Relaxed structures: InGa2AlP4

One point defect at a time was put into InGa2AlP4: In-on-Al antisite; Ga vacancy (site 2 of 2). The perfect cell has 48 atoms. Its lattice was held, and the atoms relaxed.

InGa2AlP4 (P1), relaxed in r2SCAN:
48
Lattice="6.8219 7.877 0.0012 2.2728 -7.877 -6.4455 -4.5491 7.877 -6.4468" pbc="T T T"
P 3.41 5.908 -12.183
Al -0.006 0 -9.668
In 3.416 1.97 -9.671
Al -0.006 3.938 -9.668
Al 6.816 3.938 -9.667
In 3.416 5.908 -9.671
In 3.416 9.847 -9.671
P 2.169 0 -8.79
P -1.04 1.969 -8.831
P 5.782 1.969 -8.83
P 2.169 3.939 -8.79
P -1.04 5.908 -8.831
P 5.782 5.907 -8.83
P 2.169 7.877 -8.79
Ga -1.137 1.969 -6.451
Ga -1.137 5.907 -6.451
Ga -1.137 9.846 -6.451
Ga 2.272 -3.938 -6.447
Ga 5.685 -1.97 -6.45
Ga 2.272 0 -6.447
Ga 5.685 1.969 -6.45
Ga 2.272 3.939 -6.447
Ga 5.685 5.907 -6.45
Ga 2.272 7.877 -6.447
Ga 2.272 11.816 -6.447
P 1.137 -1.969 -5.737
P 1.137 1.97 -5.737
P 7.959 1.97 -5.736
P 1.137 5.908 -5.737
P 1.137 9.847 -5.737
P 4.547 -3.939 -5.639
P 4.547 0 -5.639
P -2.275 3.938 -5.64
P 4.547 3.938 -5.639
P -2.275 7.877 -5.64
P 4.547 7.877 -5.639
In 1.143 -1.969 -3.225
Al 4.543 0 -3.221
In 1.143 1.97 -3.225
Al 4.543 3.938 -3.221
In 1.143 5.908 -3.225
Al 4.543 7.877 -3.221
P 3.509 1.969 -2.384
P 3.509 5.908 -2.384
P -0.104 0 -2.345
P -0.104 3.939 -2.345
P 6.718 3.939 -2.344
Ga -0.001 0 -0.002

InGa2AlP4 (P1), relaxed in PBEsol:
48
Lattice="6.7973 7.8575 0.0036 2.2624 -7.8575 -6.4274 -4.5349 7.8575 -6.4309" pbc="T T T"
P 3.394 5.894 -12.148
Al -0.011 0 -9.646
In 3.4 1.965 -9.644
Al -0.011 3.928 -9.646
In 3.4 5.894 -9.644
In 3.4 9.822 -9.644
P 2.16 0 -8.765
P -1.04 1.964 -8.805
P 5.757 1.964 -8.802
P 2.16 3.929 -8.765
P -1.04 5.893 -8.805
P 5.757 5.893 -8.802
P 2.16 7.858 -8.765
Ga 2.263 -3.928 -6.427
Ga 5.662 -1.965 -6.429
Ga 2.263 0 -6.427
Ga -1.135 1.964 -6.432
Ga 5.662 1.964 -6.429
Ga 2.263 3.929 -6.427
Ga -1.135 5.893 -6.432
Ga 5.662 5.893 -6.429
Ga 2.263 7.858 -6.427
Ga -1.135 9.821 -6.432
Ga 2.263 11.787 -6.427
P 1.132 -1.964 -5.721
P 1.132 1.965 -5.721
P 7.929 1.965 -5.717
P 1.132 5.894 -5.721
P 1.132 9.822 -5.721
P 4.529 -3.929 -5.625
P 4.529 0 -5.625
P -2.268 3.928 -5.629
P 4.529 3.928 -5.625
P -2.268 7.857 -5.629
P 4.529 7.857 -5.625
In 1.138 -1.964 -3.217
Al 4.524 0 -3.215
In 1.138 1.965 -3.217
Al 4.524 3.928 -3.215
In 1.138 5.894 -3.217
Al 4.524 7.857 -3.215
Al 4.524 11.786 -3.215
P 3.495 1.964 -2.374
P 3.495 5.893 -2.374
P -0.103 0 -2.338
P -0.103 3.929 -2.338
P 6.695 3.929 -2.334
Ga 0.001 0 0.001

A neutral In-on-Al antisite in InGa2AlP4 (P1), 48-atom cell, relaxed in r2SCAN:
48
Lattice="6.8219 7.877 0.0012 2.2728 -7.877 -6.4455 -4.5491 7.877 -6.4468" pbc="T T T"
P 3.412 5.91 -12.183
In -0.011 0 -9.678
In 3.446 1.989 -9.672
Al 6.822 3.913 -9.652
Al -0.014 3.961 -9.678
In 3.383 5.89 -9.671
Al 0.007 7.889 -9.662
In 3.385 9.86 -9.675
P -1.034 5.923 -8.851
P 5.802 1.952 -8.823
P -1.11 2.083 -8.778
P 2.147 3.922 -8.788
P 5.714 5.793 -8.774
P 2.174 7.877 -8.783
P 2.301 0 -8.737
Ga -1.13 5.896 -6.481
Ga -1.129 9.86 -6.484
Ga 2.274 -3.935 -6.449
Ga 5.689 -1.972 -6.447
Ga 2.296 -0.001 -6.413
Ga -1.151 1.99 -6.419
Ga 5.689 1.966 -6.446
Ga 2.267 3.935 -6.446
Ga 5.673 5.89 -6.419
Ga 2.273 7.878 -6.444
Ga 2.271 11.816 -6.443
P -2.277 7.879 -5.78
P 1.136 -1.97 -5.739
P 1.133 1.967 -5.738
P 7.964 1.97 -5.74
P 1.134 5.909 -5.741
P 1.134 9.846 -5.738
P 4.548 -3.942 -5.645
P 4.567 -0.002 -5.62
P 4.538 3.925 -5.627
P -2.283 3.956 -5.619
P 4.543 7.877 -5.641
In 1.145 -1.971 -3.228
In 1.143 1.972 -3.227
Al 4.546 3.941 -3.222
In 1.172 5.89 -3.229
Al 4.538 7.865 -3.232
P -0.114 0 -2.372
P 3.515 1.98 -2.403
P 3.527 5.899 -2.379
P -0.098 3.942 -2.343
P 6.707 3.951 -2.337
Ga 6.804 7.878 -0.038

A neutral In-on-Al antisite in InGa2AlP4 (P1), 48-atom cell, relaxed in PBEsol:
48
Lattice="6.7973 7.8575 0.0036 2.2624 -7.8575 -6.4274 -4.5349 7.8575 -6.4309" pbc="T T T"
P 3.398 5.897 -12.146
In -0.016 0 -9.654
Al -0.02 3.949 -9.66
In 3.432 1.986 -9.648
In 3.364 5.874 -9.644
Al 0.003 7.87 -9.638
In 3.366 9.835 -9.649
P 5.78 1.947 -8.795
P -1.114 2.076 -8.753
P 2.134 3.908 -8.764
P -1.034 5.907 -8.827
P 2.166 7.857 -8.757
P 2.293 0 -8.712
P 5.686 5.782 -8.746
Ga -1.127 5.882 -6.462
Ga -1.127 9.833 -6.464
Ga 2.263 -3.926 -6.428
Ga 5.666 -1.967 -6.424
Ga 2.286 0 -6.391
Ga -1.149 1.984 -6.4
Ga 5.668 1.964 -6.423
Ga 2.257 3.926 -6.426
Ga 5.65 5.876 -6.398
Ga 2.262 7.858 -6.423
Ga 2.262 11.787 -6.421
P -2.273 7.858 -5.766
P 1.13 -1.964 -5.724
P 1.127 1.963 -5.721
P 7.935 1.964 -5.719
P 1.129 5.893 -5.724
P 1.129 9.822 -5.723
P 4.531 -3.936 -5.637
P 4.55 0.001 -5.606
P -2.275 3.948 -5.607
P 4.52 3.917 -5.614
P 4.524 7.857 -5.63
In 1.139 -1.967 -3.222
In 1.137 1.968 -3.22
Al 4.527 3.931 -3.217
In 1.169 5.875 -3.223
Al 4.517 7.845 -3.228
Al 4.532 11.764 -3.199
P -0.113 -0.001 -2.367
P 3.499 1.977 -2.394
P 3.512 5.883 -2.368
P -0.096 3.935 -2.336
P 6.684 3.942 -2.326
Ga 6.78 7.858 -0.032

A neutral Ga vacancy (site 2 of 2) in InGa2AlP4 (P1), 48-atom cell, relaxed in r2SCAN:
47
Lattice="6.8219 7.877 0.0012 2.2728 -7.877 -6.4455 -4.5491 7.877 -6.4468" pbc="T T T"
P 3.398 5.927 -12.192
In 3.433 1.97 -9.683
Al 6.797 3.953 -9.686
In 3.439 5.946 -9.68
Al 0.016 0.021 -9.642
Al 0.007 3.916 -9.647
In 3.539 9.85 -9.562
P 2.211 -0.022 -8.813
P 5.797 1.97 -8.814
P 2.203 3.96 -8.823
P -1.033 5.905 -8.821
P 5.787 5.929 -8.808
P 2.175 7.898 -8.778
P 2.18 11.805 -8.79
P -0.917 1.971 -8.69
Ga 2.256 0.02 -6.471
Ga 2.255 3.924 -6.482
Ga -1.156 9.847 -6.466
Ga 2.279 -7.862 -6.445
Ga 2.268 -3.943 -6.446
Ga 5.667 -1.972 -6.44
Ga 5.687 1.969 -6.431
Ga -1.172 5.868 -6.433
Ga 5.651 5.949 -6.427
Ga 2.295 7.866 -6.423
Ga 2.291 11.822 -6.436
P 1.046 1.967 -5.894
P 1.128 9.846 -5.758
P 1.128 -1.966 -5.748
P 7.971 1.972 -5.681
P 1.118 5.885 -5.749
P 4.539 -3.94 -5.637
P 4.541 0 -5.635
P 4.529 3.923 -5.642
P -2.307 3.956 -5.623
P -2.281 7.892 -5.626
P 4.52 7.861 -5.613
In 1.082 1.965 -3.359
In 1.15 -1.97 -3.23
Al 4.54 0.003 -3.217
Al 4.544 3.922 -3.227
In 1.163 5.872 -3.241
Al 4.535 7.868 -3.233
P -0.103 0.007 -2.353
P 3.46 1.966 -2.417
P -0.114 3.921 -2.354
P 3.516 5.889 -2.37

A neutral Ga vacancy (site 2 of 2) in InGa2AlP4 (P1), 48-atom cell, relaxed in PBEsol:
47
Lattice="6.7973 7.8575 0.0036 2.2624 -7.8575 -6.4274 -4.5349 7.8575 -6.4309" pbc="T T T"
P 3.383 5.909 -12.162
P -0.018 3.92 -12.041
In 3.424 1.965 -9.661
In 3.425 5.936 -9.656
Al 0.001 0.04 -9.608
Al -0.01 3.883 -9.605
In 3.558 9.826 -9.52
P 2.202 -0.02 -8.792
P 5.781 1.965 -8.787
P 2.194 3.951 -8.8
P -1.029 5.887 -8.787
P 5.765 5.915 -8.781
P 2.171 7.886 -8.752
P 2.18 11.771 -8.764
P -0.902 1.961 -8.542
Ga 2.225 0.036 -6.45
Ga 2.233 3.902 -6.46
Ga -1.158 9.82 -6.451
Ga 2.268 -7.841 -6.428
Ga 2.257 -3.936 -6.427
Ga 5.636 -1.967 -6.414
Ga 5.663 1.965 -6.407
Ga -1.178 5.849 -6.401
Ga 5.614 5.938 -6.404
Ga 2.305 7.847 -6.398
Ga 2.301 11.793 -6.412
P 0.948 1.968 -5.924
P 1.116 -1.961 -5.738
P 1.115 5.874 -5.735
P 1.126 9.822 -5.749
P 4.508 0.005 -5.623
P 7.942 1.967 -5.65
P -2.256 3.884 -5.638
P 4.502 3.914 -5.63
P -2.277 7.873 -5.606
P 4.545 7.903 -5.631
In 1.067 1.96 -3.382
Al 4.505 11.804 -3.253
In 1.15 -1.965 -3.225
Al 4.52 0.003 -3.21
Al 4.527 3.909 -3.22
In 1.162 5.853 -3.234
Al 4.517 7.847 -3.247
P -0.101 0.009 -2.353
P 3.431 1.96 -2.416
P -0.114 3.909 -2.351
P 3.507 5.876 -2.359
